Relaxed structures: B3N2P

Films of B3N2P with (11-20) faces were cut to different thicknesses. Each has the bulk's composition, and bare surfaces. Indices refer to the conventional cell of the ordered crystal (P3m1). The in-plane lattice was held at the bulk's, and all atoms relaxed.

The (11-20) surface of B3N2P (P3m1), 4.1 Å film, relaxed in PBEsol (VASP):
18
Lattice="6.9361 0 0 0 4.7857 0 0 0 15.7641" pbc="T T F"
P 5.244 2.461 6.045
N 2.834 0.681 6.635
B 4.258 0.94 6.617
N 0.809 3.87 6.611
B 0.138 2.576 6.815
B 2.221 4.12 6.829
N 0.711 1.551 7.882
B 2.29 1.556 7.882
B 4.427 2.954 7.882
N 2.873 3.084 7.882
B 0.263 4.739 7.882
P 5.248 4.676 7.882
B 0.138 2.576 8.95
B 2.221 4.12 8.935
N 2.834 0.681 9.129
B 4.258 0.94 9.147
N 0.809 3.87 9.153
P 5.244 2.461 9.719

The (11-20) surface of B3N2P (P3m1), 5.5 Å film, relaxed in PBEsol (VASP):
24
Lattice="6.9361 0 0 0 4.7857 0 0 0 17.1461" pbc="T T F"
P 5.254 2.415 5.73
B 4.364 0.918 6.54
N 2.922 0.598 6.55
B 0.063 2.644 6.633
N 0.77 3.94 6.623
B 2.249 4.1 6.805
B 2.196 1.71 7.067
B 0.093 0.247 7.196
N 0.741 1.554 7.232
N 2.918 2.958 7.321
B 4.439 2.943 7.478
P 5.205 4.688 7.884
P 5.205 2.296 9.262
B 4.439 0.55 9.668
N 2.918 0.565 9.825
N 0.741 3.946 9.914
B 0.093 2.64 9.951
B 2.196 4.103 10.079
B 2.249 1.707 10.341
B 0.063 0.251 10.513
N 0.77 1.547 10.523
N 2.922 2.991 10.596
B 4.364 3.311 10.606
P 5.254 0.022 11.416

The (11-20) surface of B3N2P (P3m1), 6.9 Å film, relaxed in PBEsol (VASP):
30
Lattice="6.9361 0 0 0 4.7857 0 0 0 18.5281" pbc="T T F"
P 5.246 2.487 5.895
B 4.263 0.991 6.527
N 2.816 0.699 6.713
N 0.789 3.891 6.751
B 0.132 2.574 6.86
B 2.213 4.133 6.942
B 4.424 3.052 7.691
P 5.21 4.741 7.737
N 0.712 1.581 7.92
B 2.296 1.568 7.9
N 2.862 3.112 7.888
B 0.223 4.777 7.905
B 4.365 0.681 9.264
N 2.797 0.773 9.264
P 5.206 2.34 9.264
B 0.231 2.386 9.264
N 0.737 3.988 9.264
B 2.325 3.979 9.264
N 0.712 1.581 10.608
B 2.296 1.568 10.628
N 2.862 3.112 10.64
B 0.223 4.777 10.623
B 4.424 3.052 10.837
P 5.21 4.741 10.791
B 2.213 4.133 11.586
B 0.132 2.574 11.669
N 2.816 0.699 11.815
N 0.789 3.891 11.777
B 4.263 0.991 12.001
P 5.246 2.487 12.633

The (11-20) surface of B3N2P (P3m1), 8.3 Å film, relaxed in PBEsol (VASP):
36
Lattice="6.9361 0 0 0 4.7857 0 0 0 19.9101" pbc="T T F"
P 5.265 2.481 5.836
B 4.267 1.014 6.523
N 2.819 0.703 6.736
N 0.78 3.904 6.795
B 0.129 2.58 6.87
B 2.211 4.137 6.97
B 4.426 3.053 7.611
P 5.2 4.748 7.738
B 0.211 0.008 7.924
N 0.712 1.588 7.929
B 2.29 1.585 7.892
N 2.866 3.105 7.863
P 5.203 2.347 9.169
B 4.365 0.703 9.263
N 2.802 0.771 9.312
B 0.235 2.378 9.296
N 0.732 3.981 9.319
B 2.306 3.985 9.339
N 0.732 1.589 10.591
B 2.306 1.592 10.571
B 4.365 3.095 10.647
N 2.802 3.164 10.598
B 0.235 4.771 10.614
P 5.203 4.74 10.741
N 2.866 0.712 12.047
B 0.211 2.401 11.986
N 0.712 3.981 11.982
B 2.29 3.978 12.018
P 5.2 2.355 12.172
B 4.426 0.66 12.299
B 2.211 1.745 12.94
B 0.129 0.187 13.041
N 0.78 1.511 13.116
N 2.819 3.096 13.174
B 4.267 3.406 13.387
P 5.265 0.088 14.075
